Relaxed structures: TlAlSSe

One point defect at a time was put into TlAlSSe: Se-on-S antisite; Tl-on-Al antisite; Se vacancy. The perfect cell has 28 atoms. Its lattice was held, and the atoms relaxed.

A neutral Se-on-S antisite in TlAlSSe (R3m), 28-atom cell, relaxed in PBEsol (VASP):
{"group": "R3", "cell": {"a": 9.665, "c": 22.595}, "sites": [["Al", "3a", 0, 0, 0.5705], ["Al", "9b", 0.0451, 0.2366, 0.2361], ["Al", "9b", 0.1366, 0.7167, 0.5677], ["S", "9b", 0.0464, 0.2336, 0.5138], ["S", "9b", 0.1412, 0.7073, 0.8467], ["Se", "3a", 0, 0, 0.3008], ["Se", "3a", 0, 0, 0.8356], ["Se", "9b", 0.0494, 0.2339, 0.9624], ["Se", "9b", 0.1456, 0.7166, 0.3018], ["Tl", "3a", 0, 0, 0.0718], ["Tl", "9b", 0.0507, 0.2507, 0.7383], ["Tl", "9b", 0.1436, 0.7172, 0.0736]]}

A neutral Tl-on-Al antisite in TlAlSSe (R3m), 28-atom cell, relaxed in PBEsol (VASP):
{"group": "R3", "cell": {"a": 9.665, "c": 22.595}, "sites": [["Al", "9b", 0.0406, 0.2326, 0.661], ["Al", "9b", 0.1432, 0.7093, 0.9983], ["S", "3a", 0, 0, 0.2778], ["S", "9b", 0.0559, 0.2636, 0.9381], ["S", "9b", 0.1374, 0.7106, 0.2719], ["Se", "3a", 0, 0, 0.723], ["Se", "9b", 0.0445, 0.2395, 0.3962], ["Se", "9b", 0.126, 0.7234, 0.7301], ["Tl", "3a", 0, 0, 0.0002], ["Tl", "3a", 0, 0, 0.4995], ["Tl", "9b", 0.0528, 0.2312, 0.1681], ["Tl", "9b", 0.1564, 0.7206, 0.5029]]}

A neutral Se vacancy in TlAlSSe (R3m), 28-atom cell, relaxed in PBEsol (VASP):
{"group": "R3", "cell": {"a": 9.665, "c": 22.595}, "sites": [["Al", "3a", 0, 0, 0.9947], ["Al", "9b", 0.0505, 0.2634, 0.658], ["Al", "9b", 0.1401, 0.7103, 0.9992], ["S", "3a", 0, 0, 0.2774], ["S", "9b", 0.0601, 0.2392, 0.9375], ["S", "9b", 0.153, 0.7128, 0.2822], ["Se", "9b", 0.0458, 0.2416, 0.3957], ["Se", "9b", 0.1477, 0.7226, 0.7268], ["Tl", "3a", 0, 0, 0.5059], ["Tl", "9b", 0.0765, 0.2459, 0.1693], ["Tl", "9b", 0.1526, 0.7106, 0.4962]]}
